Computed properties of CsRbCu2H4 (F-43m)

CsRbCu2H4 was derived from KCuH2 (I-42d) by replacing 50% of the K by Rb in an ordered pattern, then replacing K by Cs.

How was it computed?
HSE06: hybrid DFT (VASP), gave the structure
r2SCAN: meta-GGA DFT (VASP), relaxed for itself
PET-OMat-S: machine-learned potential, relaxed for itself

Computing times, on virtual CPUs of a shared Intel Xeon server
Method | k-points | One run
HSE06 (VASP) | 3×3×3 | not given
r2SCAN (VASP) | 9×9×9 | not given
SCAN (GPAW) | 9×9×9 | 4.3 min on 4 CPUs
r2SCAN-L (VASP) | 9×9×9 | not given
HSE06+BSE (VASP) | 7×7×7 | not given
PET-OMat-S | n/a | under 1 s on 1 CPU
One run is the wall time to compute the 8-atom cell from scratch, at fixed geometry with those k-points, plus any analysis of its bands, orbitals and charges, which differs between methods. Semilocal runs correct the energies, forces and stresses of HSE06 (VASP) for a coarse k-mesh, and a single run's time leaves them out. The time of a method with +BSE in its name includes its semilocal bands and screening, but not the run whose gap it borrows.

The HSE06 k-mesh is coarse, which can put its gap about 0.05 eV off.

What does the calculation predict?
Band gap (eV): HSE06 gives 3.56, r2SCAN gives 2.26
Formation energy (eV/atom): HSE06 gives −0.109, r2SCAN gives −0.129, PET-OMat-S gives −0.076
Volume per atom (Å³): HSE06 gives 15.79, r2SCAN gives 15.43, PET-OMat-S gives 15.79
Bulk modulus (GPa): PET-OMat-S gives 35
Harmonic-mean electron mass (m_e): HSE06 gives 0.274, r2SCAN gives 0.241

In HSE06 the gap is direct; the valence edge is mainly Cu d; the conduction edge is mainly Cu s. LDA in the program GPAW disagrees on the volume per atom, giving 14.29 Å³. Excitons were added by the Bethe-Salpeter equation (HSE06+BSE, in VASP), on r2SCAN bands moved rigidly to the gap of HSE06. The equation's k-mesh and limited bands can put its refractive index 5% off, or 10% near the absorption edge. HSE06's gap is often 1 to 3 eV too narrow in a wide-gap crystal, and about 1 eV in a thin film, which puts the excitons too low by as much, and an index up to 15% too high. In HSE06+BSE, the mean refractive index at 589 nm is 2.39.

What is known of its stability?
At 0 K, PET-OMat-S finds no imaginary vibration in a supercell of 64 atoms.

Where are the atoms?
data_CsRbCu2H4
_symmetry_space_group_name_H-M 'F-43m'
_symmetry_Int_Tables_number 216
_cell_length_a 7.965
_cell_length_b 7.965
_cell_length_c 7.965
_cell_angle_alpha 90
_cell_angle_beta 90
_cell_angle_gamma 90
loop_
_atom_site_label
_atom_site_fract_x
_atom_site_fract_y
_atom_site_fract_z
H1 0.1252 0.1252 0.6252
Rb1 0 0 0
Cs1 0.25 0.25 0.25
Cu1 0 0 0.5
Cu2 0.25 0.25 0.75